Relaxed structures: Ta3Sn

In Ta3Sn, every Sn atom was replaced by Mg, Ge or Pb. Each began in the structure of Ta3Sn, and the atoms and the lattice relaxed within its symmetry.

Ta3Ge (Pm-3n), relaxed in PBEsol:
{"group": "Pm-3n", "cell": {"a": 5.117}, "sites": [["Ge", "2a", 0, 0, 0], ["Ta", "6c", 0, 0.5, 0.25]]}

Ta3Pb (Pm-3n), relaxed in PBEsol:
{"group": "Pm-3n", "cell": {"a": 5.309}, "sites": [["Pb", "2a", 0, 0, 0], ["Ta", "6c", 0, 0.5, 0.25]]}

Ta3Ge (Pm-3n), held on the lattice of Ta3Sn, relaxed in PBEsol:
{"group": "Pm-3n", "cell": {"a": 5.26}, "sites": [["Ge", "2a", 0, 0, 0], ["Ta", "6c", 0, 0.5, 0.25]]}
